Relaxed structures: Pb4S3Se

Films of Pb4S3Se with (10-10) faces were cut to different thicknesses. Each has the bulk's composition, and bare surfaces. Indices refer to the conventional cell of the ordered crystal (R-3m). On the cubic axes of the simpler crystal in which S and Se aren't told apart, (10-10) is of the type {211}. The in-plane lattice was held at the bulk's, and all atoms relaxed.

Pb4S3Se (R-3m), relaxed in PBEsol (Quantum ESPRESSO):
{"group": "R-3m", "cell": {"a": 4.205, "c": 41.187}, "sites": [["Pb", "6c", 0, 0, 0.1258], ["Pb", "6c", 0, 0, 0.3774], ["S", "3b", 0, 0, 0.5], ["S", "6c", 0, 0, 0.2485], ["Se", "3a", 0, 0, 0]]}

Pb4S3Se (R-3m), relaxed in LDA (CP2K):
{"group": "R-3m", "cell": {"a": 4.142, "c": 40.532}, "sites": [["Pb", "6c", 0, 0, 0.1258], ["Pb", "6c", 0, 0, 0.3773], ["S", "3b", 0, 0, 0.5], ["S", "6c", 0, 0, 0.2485], ["Se", "3a", 0, 0, 0]]}

The (10-10) surface of Pb4S3Se (R-3m), 3.6 Å film, relaxed in PBEsol (Quantum ESPRESSO):
24
Lattice="41.1882 0 0 0 4.205 0 0 0 15.43" pbc="T T F"
Pb 12.065 0 6.038
Pb 8.044 2.103 6.287
Pb 18.017 2.103 6.433
Pb 28.969 2.103 6.439
Se 14.007 2.103 6.615
Pb 39.439 2.103 6.584
S 20.495 2.103 6.933
S 10.458 2.103 7.101
Pb 33.075 0 7.18
S 37.69 0 7.22
S 31.219 2.103 7.623
S 6.865 0 7.715
Se 27.459 0 7.715
S 23.698 2.103 7.807
S 17.227 0 8.21
Pb 21.843 0 8.25
S 3.271 2.103 8.329
S 34.423 2.103 8.497
Pb 15.478 2.103 8.846
Se 40.91 2.103 8.815
Pb 25.949 2.103 8.991
Pb 36.9 2.103 8.997
Pb 5.685 2.103 9.143
Pb 1.664 0 9.392

The (10-10) surface of Pb4S3Se (R-3m), 3.6 Å film, relaxed in LDA (CP2K):
24
Lattice="40.529 0 0 0 4.1421 0 0 0 15.43" pbc="T T F"
Pb 11.889 0 6.132
Pb 8.019 2.071 6.376
Pb 17.68 2.071 6.46
Pb 28.563 2.071 6.504
Se 13.838 2.071 6.608
Pb 38.847 2.071 6.567
S 20.12 2.071 6.958
Pb 32.571 0 7.188
S 37.089 0 7.174
S 10.356 2.071 7.288
S 6.755 0 7.715
Se 27.019 0 7.715
S 23.291 2.071 7.705
S 30.748 2.071 7.725
S 3.154 2.071 8.142
Pb 21.468 0 8.241
S 16.95 0 8.256
S 33.919 2.071 8.472
Se 40.201 2.071 8.822
Pb 15.192 2.071 8.863
Pb 25.476 2.071 8.926
Pb 36.359 2.071 8.97
Pb 5.491 2.071 9.054
Pb 1.621 0 9.298

The (10-10) surface of Pb4S3Se (R-3m), 6.1 Å film, relaxed in PBEsol (Quantum ESPRESSO):
40
Lattice="41.1882 0 0 0 4.205 0 0 0 17.8599" pbc="T T F"
S 23.046 2.103 5.709
S 33.705 2.103 5.724
Pb 29.511 2.103 6.606
Pb 39.755 2.103 6.643
Pb 21.612 0 6.738
Pb 32.339 0 6.651
Se 27.65 0 7.065
S 38.112 0 7.26
Pb 25.176 2.103 7.348
Se 15.099 2.103 7.542
S 4.357 2.103 7.589
Pb 18.251 2.103 7.587
Pb 8.333 2.103 7.671
Pb 35.806 2.103 7.699
Pb 2.659 0 7.825
Pb 13.266 0 7.912
S 23.587 0 8.623
S 34.032 0 8.804
S 10.606 2.103 8.844
Se 0 2.103 8.93
S 20.594 2.103 8.93
S 30.582 2.103 9.016
S 7.156 0 9.055
S 17.601 0 9.237
Pb 27.922 0 9.948
Pb 38.529 0 10.035
Pb 5.383 2.103 10.16
Pb 32.855 2.103 10.189
Pb 22.937 2.103 10.272
Se 26.09 2.103 10.318
S 36.831 2.103 10.271
Pb 16.013 2.103 10.512
S 3.076 0 10.6
Se 13.538 0 10.795
Pb 19.576 0 11.121
Pb 8.849 0 11.209
Pb 1.434 2.103 11.217
Pb 11.677 2.103 11.254
S 7.484 2.103 12.136
S 18.143 2.103 12.151

The (10-10) surface of Pb4S3Se (R-3m), 6.1 Å film, relaxed in LDA (CP2K):
40
Lattice="40.529 0 0 0 4.1421 0 0 0 17.8599" pbc="T T F"
S 33.153 2.071 5.715
S 22.688 2.071 5.783
Pb 31.823 0 6.65
Pb 39.18 2.071 6.644
Pb 29.081 2.071 6.675
Pb 21.252 0 6.791
Se 27.23 0 7.108
S 37.548 0 7.253
Pb 24.788 2.071 7.395
Se 14.844 2.071 7.54
Pb 17.976 2.071 7.571
S 4.291 2.071 7.667
Pb 8.177 2.071 7.7
Pb 35.256 2.071 7.667
Pb 2.597 0 7.873
Pb 13.038 0 7.916
S 23.188 0 8.651
S 33.5 0 8.751
S 10.445 2.071 8.782
Se 0 2.071 8.93
S 20.265 2.071 8.93
S 7.029 0 9.109
S 30.084 2.071 9.078
S 17.341 0 9.209
Pb 27.491 0 9.944
Pb 37.932 0 9.987
Pb 5.273 2.071 10.193
Pb 32.352 2.071 10.16
S 36.238 2.071 10.193
Pb 22.553 2.071 10.289
Se 25.685 2.071 10.32
Pb 15.741 2.071 10.465
S 2.981 0 10.607
Se 13.299 0 10.752
Pb 19.277 0 11.069
Pb 8.706 0 11.21
Pb 1.349 2.071 11.216
Pb 11.448 2.071 11.185
S 7.376 2.071 12.144
S 17.842 2.071 12.077
